SrPtZn (P4/nmm)

The starting structure is a calculated one from the Alexandria database (agm005590673).

Structure relaxed by r2SCAN in our DFT code. Relaxed separately: PBEsol (our DFT code).

Computing times, on virtual CPUs of a shared Intel Xeon server
Method | k-points | One run
r2SCAN (our DFT code) | 9×9×6 | 78 s on 1 CPU
PBEsol (our DFT code) | 9×9×6 | 40 s on 1 CPU
rMS-RPBEl (VASP) | 9×9×6 | not given
r2SCAN+rVV10 (our DFT code) | 9×9×6 | 1.9 min on 1 CPU
HSE06 (our DFT code) | 7×7×5 | 2.1 min on 4 CPUs
sX-LDA (VASP) | 8×8×6 | not given
One run is the wall time to compute the 6-atom cell from scratch, at fixed geometry with those k-points, plus any analysis of its bands, orbitals and charges, which differs between methods. sX-LDA (VASP) takes its exact exchange from every second k-point along each axis.

The plasma energy is the unscreened one, from the bands' slopes on the Fermi surface, which was sampled on a fine grid of its own, and not on the k-mesh. It is not the plasmon's energy, which is shifted by transitions between bands. Among metals that have been measured, Drude fits to optical data mostly come within 10% of such values for simple and noble metals. They are up to about 40% lower for transition metals and their compounds, and lower still for strongly correlated ones. The mean over directions is a root mean square, and can be far from the value in any one direction: here the values in the basal plane and along c differ by a factor of up to 2.0. Spin-orbit coupling can matter with Pt: in tests on metals with 5d elements, it lowered the plasma energy by 5% typically and 17% at most. The resistivity is only the part that phonons cause in a perfect, ordered crystal, by the Boltzmann equation with harmonic phonons and no thermal expansion. In tests, half of 74 compounds measured 1.1 to 2 times r2SCAN's value, or 1.2 to 2.1 times PBEsol's, in part from their defects. A quarter measured more, carbides often several times as much, and a few about a third less than was computed. Spin-orbit coupling is left out, and can matter with Pt: in tests with Ta, W, Re, Ir and Pt, leaving it out put the resistivity 4 to 36% low. The mean over directions is the inverse of the mean conductivity, and is near a polycrystal's value.

{"space_group": "P4/nmm (No. 129, origin choice 1)", "abc_angstrom": [4.363, 4.363, 7.196], "angles": [90, 90, 90], "sites": [["Zn", "2a", 0, 0, 0], ["Sr", "2c", 0.5, 0, 0.3362], ["Pt", "2c", 0, 0.5, 0.1964]]}

At 0 K, r2SCAN finds no imaginary vibration in a supercell of 108 atoms.

Method | Formation energy (eV/atom) | Volume per atom (Å³) | Resistivity from phonons at 300 K (mean over directions), in μΩ cm | Drude plasma energy (mean over directions), in eV
r2SCAN | −0.754 | 22.83 | 13.4 | 3.33
PBEsol | −0.644 | 22.17 | 14.4 | 3.29

It has no band gap in r2SCAN. It has none in HSE06 or sX-LDA either.